Relaxed structures: MgFe2SnO6

In MgFe2SnO6, one Mg atom in 4 was replaced by Na, Au or Bi. All runs used one cell of 40 atoms, in which the atoms and the lattice relaxed.

MgFe2SnO6 (R3), spin-polarized, relaxed in PBEsol (VASP):
{"group": "R3", "cell": {"a": 5.141, "c": 13.813}, "sites": [["Fe", "3a", 0, 0, 0.2225], ["Fe", "3a", 0, 0, 0.7198], ["Mg", "3a", 0, 0, 0.0101], ["O", "9b", 0.0385, 0.6819, 0.7818], ["O", "9b", 0.042, 0.3564, 0.2819], ["Sn", "3a", 0, 0, 0.5104]]}

Na substituting for Mg in MgFe2SnO6 (R3), 1 in 4, spin-polarized, relaxed in PBEsol (VASP):
{"group": "R3", "cell": {"a": 10.304, "c": 13.807}, "sites": [["Fe", "3a", 0, 0, 0.215], ["Fe", "3a", 0, 0, 0.7192], ["Fe", "9b", 0.0031, 0.5019, 0.2228], ["Fe", "9b", 0.0042, 0.5012, 0.72], ["Mg", "9b", 0.002, 0.5003, 0.0099], ["Na", "3a", 0, 0, 0.9956], ["O", "9b", 0.007, 0.8546, 0.6152], ["O", "9b", 0.0096, 0.6555, 0.114], ["O", "9b", 0.0108, 0.1864, 0.4489], ["O", "9b", 0.011, 0.1569, 0.1217], ["O", "9b", 0.0117, 0.3199, 0.9513], ["O", "9b", 0.0125, 0.8034, 0.9492], ["O", "9b", 0.1668, 0.1492, 0.2789], ["O", "9b", 0.1749, 0.4892, 0.4505], ["Sn", "3a", 0, 0, 0.5088], ["Sn", "9b", 0.1661, 0.8318, 0.8431]]}

Au substituting for Mg in MgFe2SnO6 (R3), 1 in 4, spin-polarized, relaxed in PBEsol (VASP):
{"group": "R3", "cell": {"a": 10.35, "c": 13.884}, "sites": [["Au", "3a", 0, 0, 0.0046], ["Fe", "3a", 0, 0, 0.2252], ["Fe", "3a", 0, 0, 0.7211], ["Fe", "9b", 0.0042, 0.5012, 0.2202], ["Fe", "9b", 0.1692, 0.3394, 0.0534], ["Mg", "9b", 0.1671, 0.3345, 0.3425], ["O", "9b", 0.0061, 0.8095, 0.9461], ["O", "9b", 0.0072, 0.6556, 0.1137], ["O", "9b", 0.0084, 0.8545, 0.6149], ["O", "9b", 0.0111, 0.3574, 0.6159], ["O", "9b", 0.0145, 0.1643, 0.1208], ["O", "9b", 0.0149, 0.1861, 0.449], ["O", "9b", 0.1737, 0.4884, 0.4486], ["O", "9b", 0.1767, 0.6879, 0.9494], ["Sn", "3a", 0, 0, 0.5119], ["Sn", "9b", 0.1666, 0.8329, 0.8431]]}

Bi substituting for Mg in MgFe2SnO6 (R3), 1 in 4, spin-polarized, relaxed in PBEsol (VASP):
{"group": "R3", "cell": {"a": 10.438, "c": 13.862}, "sites": [["Bi", "3a", 0, 0, 0.9955], ["Fe", "3a", 0, 0, 0.2268], ["Fe", "3a", 0, 0, 0.7205], ["Fe", "9b", 0.0081, 0.5022, 0.2199], ["Fe", "9b", 0.1701, 0.8242, 0.0533], ["Mg", "9b", 0.1666, 0.336, 0.343], ["O", "9b", 0.0069, 0.8554, 0.6157], ["O", "9b", 0.0071, 0.6533, 0.1149], ["O", "9b", 0.0093, 0.7974, 0.9492], ["O", "9b", 0.0108, 0.3583, 0.615], ["O", "9b", 0.014, 0.1619, 0.1168], ["O", "9b", 0.0148, 0.1846, 0.4487], ["O", "9b", 0.1735, 0.491, 0.452], ["O", "9b", 0.174, 0.1559, 0.2823], ["Sn", "3a", 0, 0, 0.5123], ["Sn", "9b", 0.1678, 0.8301, 0.8426]]}
